Relaxed structures: BaAgSbSe3

In BaAgSbSe3, a fraction x of the Ba atoms was replaced by Sr. Every composition used one cell of 12 atoms with 2 of these sites, and the atoms and the lattice relaxed.

BaAgSbSe3 (P21/m), relaxed in PBEsol (our DFT code):
{"group": "P2_1/m", "cell": {"a": 8.525, "b": 4.23, "c": 9.36, "beta": 105.23}, "sites": [["Ag", "2e", 0.0835, 0.75, 0.092], ["Ba", "2e", 0.2008, 0.75, 0.7554], ["Sb", "2e", 0.3234, 0.25, 0.3507], ["Se", "2e", 0.1032, 0.75, 0.3825], ["Se", "2e", 0.2484, 0.25, 0.026], ["Se", "2e", 0.4482, 0.25, 0.6578]]}

BaAgSbSe3 (P21/m), relaxed in MS1 (VASP):
{"group": "P2_1/m", "cell": {"a": 8.727, "b": 4.282, "c": 9.521, "beta": 105.52}, "sites": [["Ag", "2e", 0.0829, 0.75, 0.0891], ["Ba", "2e", 0.1994, 0.75, 0.7541], ["Sb", "2e", 0.3252, 0.25, 0.3497], ["Se", "2e", 0.1095, 0.75, 0.3791], ["Se", "2e", 0.2446, 0.25, 0.0246], ["Se", "2e", 0.4471, 0.25, 0.6531]]}

BaAgSbSe3 (P21/m), relaxed in HSE06 (our DFT code):
{"group": "P2_1/m", "cell": {"a": 8.698, "b": 4.275, "c": 9.515, "beta": 105.4}, "sites": [["Ag", "2e", 0.0868, 0.75, 0.0916], ["Ba", "2e", 0.2019, 0.75, 0.7557], ["Sb", "2e", 0.3241, 0.25, 0.3559], ["Se", "2e", 0.1114, 0.75, 0.3834], ["Se", "2e", 0.245, 0.25, 0.0219], ["Se", "2e", 0.4468, 0.25, 0.651]]}

BaAgSbSe3 (P21/m), relaxed in LDA (SIESTA):
{"group": "P2_1/m", "cell": {"a": 8.288, "b": 4.233, "c": 9.293, "beta": 105.42}, "sites": [["Ag", "2e", 0.0812, 0.75, 0.0918], ["Ba", "2e", 0.209, 0.75, 0.7618], ["Sb", "2e", 0.3167, 0.25, 0.3517], ["Se", "2e", 0.0924, 0.75, 0.3852], ["Se", "2e", 0.2571, 0.25, 0.03], ["Se", "2e", 0.4513, 0.25, 0.6616]]}

BaSrAg2Sb2Se6 (Pm), relaxed in r2SCAN (our DFT code):
{"group": "Pm", "cell": {"a": 8.589, "b": 4.241, "c": 9.422, "beta": 104.91}, "sites": [["Ag", "1a", 0.9265, 0, 0.9156], ["Ag", "1b", 0.0976, 0.5, 0.0905], ["Ba", "1a", 0.792, 0, 0.2429], ["Sb", "1a", 0.3212, 0, 0.3568], ["Sb", "1b", 0.6752, 0.5, 0.6519], ["Se", "1a", 0.2574, 0, 0.0094], ["Se", "1a", 0.4347, 0, 0.6554], ["Se", "1a", 0.8929, 0, 0.6187], ["Se", "1b", 0.102, 0.5, 0.3835], ["Se", "1b", 0.5507, 0.5, 0.3488], ["Se", "1b", 0.7551, 0.5, 0.9752], ["Sr", "1b", 0.1947, 0.5, 0.7514]]}

BaSrAg2Sb2Se6 (Pm), relaxed in MS1 (VASP):
{"group": "Pm", "cell": {"a": 8.636, "b": 4.242, "c": 9.415, "beta": 104.75}, "sites": [["Ag", "1a", 0.9257, 0, 0.9138], ["Ag", "1b", 0.0945, 0.5, 0.0906], ["Ba", "1a", 0.7968, 0, 0.2447], ["Sb", "1a", 0.3227, 0, 0.3519], ["Sb", "1b", 0.6731, 0.5, 0.6539], ["Se", "1a", 0.2534, 0, 0.0129], ["Se", "1a", 0.4354, 0, 0.6551], ["Se", "1a", 0.8919, 0, 0.6199], ["Se", "1b", 0.105, 0.5, 0.3822], ["Se", "1b", 0.5519, 0.5, 0.3484], ["Se", "1b", 0.7585, 0.5, 0.9757], ["Sr", "1b", 0.1912, 0.5, 0.7509]]}

BaSrAg2Sb2Se6 (Pm), relaxed in HSE06 (our DFT code):
{"group": "Pm", "cell": {"a": 8.632, "b": 4.23, "c": 9.404, "beta": 104.45}, "sites": [["Ag", "1a", 0.9233, 0, 0.9113], ["Ag", "1b", 0.098, 0.5, 0.0926], ["Ba", "1a", 0.7949, 0, 0.2431], ["Sb", "1a", 0.3223, 0, 0.3604], ["Sb", "1b", 0.675, 0.5, 0.6487], ["Se", "1a", 0.2521, 0, 0.0071], ["Se", "1a", 0.4345, 0, 0.6542], ["Se", "1a", 0.8878, 0, 0.6151], ["Se", "1b", 0.1067, 0.5, 0.3867], ["Se", "1b", 0.5522, 0.5, 0.3508], ["Se", "1b", 0.7589, 0.5, 0.9776], ["Sr", "1b", 0.1943, 0.5, 0.7524]]}

BaSrAg2Sb2Se6 (Pm), relaxed in LDA (SIESTA):
{"group": "Pm", "cell": {"a": 8.231, "b": 4.181, "c": 9.192, "beta": 104.54}, "sites": [["Ag", "1a", 0.9292, 0, 0.9112], ["Ag", "1b", 0.0925, 0.5, 0.0928], ["Ba", "1a", 0.7903, 0, 0.2388], ["Sb", "1a", 0.3141, 0, 0.3499], ["Sb", "1b", 0.6773, 0.5, 0.652], ["Se", "1a", 0.2695, 0, 0.0187], ["Se", "1a", 0.4351, 0, 0.6627], ["Se", "1a", 0.907, 0, 0.615], ["Se", "1b", 0.0896, 0.5, 0.3882], ["Se", "1b", 0.5489, 0.5, 0.3405], ["Se", "1b", 0.7501, 0.5, 0.9728], ["Sr", "1b", 0.1964, 0.5, 0.7572]]}

SrAgSbSe3 (P21/m), relaxed in r2SCAN (our DFT code):
{"group": "P2_1/m", "cell": {"a": 8.517, "b": 4.194, "c": 9.285, "beta": 104.0}, "sites": [["Ag", "2e", 0.0864, 0.75, 0.0861], ["Sb", "2e", 0.3241, 0.25, 0.3499], ["Se", "2e", 0.1027, 0.75, 0.3838], ["Se", "2e", 0.2535, 0.25, 0.01], ["Se", "2e", 0.4356, 0.25, 0.6538], ["Sr", "2e", 0.1963, 0.75, 0.7511]]}

SrAgSbSe3 (P21/m), relaxed in MS1 (VASP):
{"group": "P2_1/m", "cell": {"a": 8.548, "b": 4.198, "c": 9.294, "beta": 103.92}, "sites": [["Ag", "2e", 0.0851, 0.75, 0.0872], ["Sb", "2e", 0.3253, 0.25, 0.3463], ["Se", "2e", 0.104, 0.75, 0.3825], ["Se", "2e", 0.2506, 0.25, 0.0123], ["Se", "2e", 0.4357, 0.25, 0.6534], ["Sr", "2e", 0.193, 0.75, 0.7504]]}

SrAgSbSe3 (P21/m), relaxed in HSE06 (our DFT code):
{"group": "P2_1/m", "cell": {"a": 8.561, "b": 4.186, "c": 9.275, "beta": 103.45}, "sites": [["Ag", "2e", 0.0875, 0.75, 0.0896], ["Sb", "2e", 0.3241, 0.25, 0.3546], ["Se", "2e", 0.1077, 0.75, 0.3878], ["Se", "2e", 0.2485, 0.25, 0.0077], ["Se", "2e", 0.4349, 0.25, 0.6519], ["Sr", "2e", 0.1957, 0.75, 0.7525]]}
